Relaxed structures: Au2CuSn3

A uniaxial stress strained Au2CuSn3 along [010]. Positive strain is tensile. Indices refer to the conventional cell of the ordered crystal (C2/m). On the hexagonal axes of the simpler crystal in which Cu and Au aren't told apart, [010] is of the type <11-20>. The atoms and the rest of the lattice relaxed, so that the only stress is the imposed one.

Au2CuSn3 (C2/m), relaxed in PBEsol (VASP):
{"group": "C2/m", "cell": {"a": 22.162, "b": 4.262, "c": 5.364, "beta": 90.38}, "sites": [["Au", "2a", 0, 0, 0], ["Au", "2c", 0, 0, 0.5], ["Au", "4i", 0.1697, 0.5, 0.9985], ["Cu", "4i", 0.1674, 0.5, 0.4994], ["Sn", "4i", 0.0598, 0.5, 0.2528], ["Sn", "4i", 0.1153, 0, 0.7344], ["Sn", "4i", 0.2217, 0, 0.2737]]}

Au2CuSn3 (C2/m), relaxed in PBE (SIESTA):
{"group": "C2/m", "cell": {"a": 22.577, "b": 4.324, "c": 5.482, "beta": 90.39}, "sites": [["Au", "2a", 0, 0, 0], ["Au", "2c", 0, 0, 0.5], ["Au", "4i", 0.1702, 0.5, 0.9981], ["Cu", "4i", 0.1677, 0.5, 0.4995], ["Sn", "4i", 0.0603, 0.5, 0.2528], ["Sn", "4i", 0.1151, 0, 0.7346], ["Sn", "4i", 0.2216, 0, 0.2751]]}

Au2CuSn3 (C2/m), -2% uniaxial strain along [010], relaxed in PBEsol (VASP):
{"group": "C2/m", "cell": {"a": 22.501, "b": 4.177, "c": 5.37, "beta": 90.11}, "sites": [["Au", "2a", 0, 0, 0], ["Au", "2c", 0, 0, 0.5], ["Au", "4i", 0.1699, 0.5, 0.9981], ["Cu", "4i", 0.1673, 0.5, 0.499], ["Sn", "4i", 0.0615, 0.5, 0.2526], ["Sn", "4i", 0.1136, 0, 0.7337], ["Sn", "4i", 0.2232, 0, 0.2743]]}

Au2CuSn3 (C2/m), -2% uniaxial strain along [010], relaxed in PBE (SIESTA):
{"group": "C2/m", "cell": {"a": 22.938, "b": 4.236, "c": 5.489, "beta": 90.13}, "sites": [["Au", "2a", 0, 0, 0], ["Au", "2c", 0, 0, 0.5], ["Au", "4i", 0.1703, 0.5, 0.9973], ["Cu", "4i", 0.1676, 0.5, 0.4989], ["Sn", "4i", 0.0621, 0.5, 0.2528], ["Sn", "4i", 0.1133, 0, 0.7334], ["Sn", "4i", 0.2233, 0, 0.2754]]}

Au2CuSn3 (C2/m), -1% uniaxial strain along [010], relaxed in PBEsol (VASP):
{"group": "C2/m", "cell": {"a": 22.339, "b": 4.22, "c": 5.367, "beta": 90.24}, "sites": [["Au", "2a", 0, 0, 0], ["Au", "2c", 0, 0, 0.5], ["Au", "4i", 0.1698, 0.5, 0.9983], ["Cu", "4i", 0.1674, 0.5, 0.4991], ["Sn", "4i", 0.0606, 0.5, 0.2527], ["Sn", "4i", 0.1144, 0, 0.7339], ["Sn", "4i", 0.2225, 0, 0.274]]}

Au2CuSn3 (C2/m), -1% uniaxial strain along [010], relaxed in PBE (SIESTA):
{"group": "C2/m", "cell": {"a": 22.764, "b": 4.28, "c": 5.485, "beta": 90.25}, "sites": [["Au", "2a", 0, 0, 0], ["Au", "2c", 0, 0, 0.5], ["Au", "4i", 0.1702, 0.5, 0.9975], ["Cu", "4i", 0.1677, 0.5, 0.4992], ["Sn", "4i", 0.0612, 0.5, 0.2527], ["Sn", "4i", 0.1142, 0, 0.7335], ["Sn", "4i", 0.2224, 0, 0.2751]]}

Au2CuSn3 (C2/m), +1% uniaxial strain along [010], relaxed in PBEsol (VASP):
{"group": "C2/m", "cell": {"a": 21.99, "b": 4.305, "c": 5.36, "beta": 90.52}, "sites": [["Au", "2a", 0, 0, 0], ["Au", "2c", 0, 0, 0.5], ["Au", "4i", 0.1697, 0.5, 0.9986], ["Cu", "4i", 0.1676, 0.5, 0.4996], ["Sn", "4i", 0.059, 0.5, 0.2532], ["Sn", "4i", 0.1162, 0, 0.7347], ["Sn", "4i", 0.2209, 0, 0.2732]]}

Au2CuSn3 (C2/m), +1% uniaxial strain along [010], relaxed in PBE (SIESTA):
{"group": "C2/m", "cell": {"a": 22.402, "b": 4.366, "c": 5.48, "beta": 90.55}, "sites": [["Au", "2a", 0, 0, 0], ["Au", "2c", 0, 0, 0.5], ["Au", "4i", 0.1701, 0.5, 0.9983], ["Cu", "4i", 0.1678, 0.5, 0.4996], ["Sn", "4i", 0.0594, 0.5, 0.2533], ["Sn", "4i", 0.1161, 0, 0.7342], ["Sn", "4i", 0.2208, 0, 0.2749]]}

Au2CuSn3 (C2/m), +2% uniaxial strain along [010], relaxed in PBEsol (VASP):
{"group": "C2/m", "cell": {"a": 21.856, "b": 4.348, "c": 5.353, "beta": 90.65}, "sites": [["Au", "2a", 0, 0, 0], ["Au", "2c", 0, 0, 0.5], ["Au", "4i", 0.1695, 0.5, 0.9988], ["Cu", "4i", 0.1676, 0.5, 0.4997], ["Sn", "4i", 0.0582, 0.5, 0.2535], ["Sn", "4i", 0.1169, 0, 0.7352], ["Sn", "4i", 0.2202, 0, 0.2726]]}

Au2CuSn3 (C2/m), +2% uniaxial strain along [010], relaxed in PBE (SIESTA):
{"group": "C2/m", "cell": {"a": 22.262, "b": 4.409, "c": 5.472, "beta": 90.7}, "sites": [["Au", "2a", 0, 0, 0], ["Au", "2c", 0, 0, 0.5], ["Au", "4i", 0.1699, 0.5, 0.9986], ["Cu", "4i", 0.1679, 0.5, 0.4999], ["Sn", "4i", 0.0586, 0.5, 0.2538], ["Sn", "4i", 0.1169, 0, 0.7347], ["Sn", "4i", 0.2201, 0, 0.2741]]}

Au2CuSn3 (C2/m), +2% uniaxial strain along [010], other dimensions held, relaxed in PBEsol (VASP):
{"group": "C2/m", "cell": {"a": 22.158, "b": 4.348, "c": 5.364, "beta": 90.39}, "sites": [["Au", "2a", 0, 0, 0], ["Au", "2c", 0, 0, 0.5], ["Au", "4i", 0.1695, 0.5, 0.9985], ["Cu", "4i", 0.1676, 0.5, 0.4993], ["Sn", "4i", 0.0588, 0.5, 0.253], ["Sn", "4i", 0.1162, 0, 0.7348], ["Sn", "4i", 0.2208, 0, 0.2717]]}

Au2CuSn3 (C2/m), +2% uniaxial strain along [010], other dimensions held, relaxed in PBE (SIESTA):
{"group": "C2/m", "cell": {"a": 22.579, "b": 4.409, "c": 5.483, "beta": 90.38}, "sites": [["Au", "2a", 0, 0, 0], ["Au", "2c", 0, 0, 0.5], ["Au", "4i", 0.1698, 0.5, 0.9979], ["Cu", "4i", 0.1679, 0.5, 0.4992], ["Sn", "4i", 0.0592, 0.5, 0.2533], ["Sn", "4i", 0.1161, 0, 0.7341], ["Sn", "4i", 0.2207, 0, 0.2732]]}
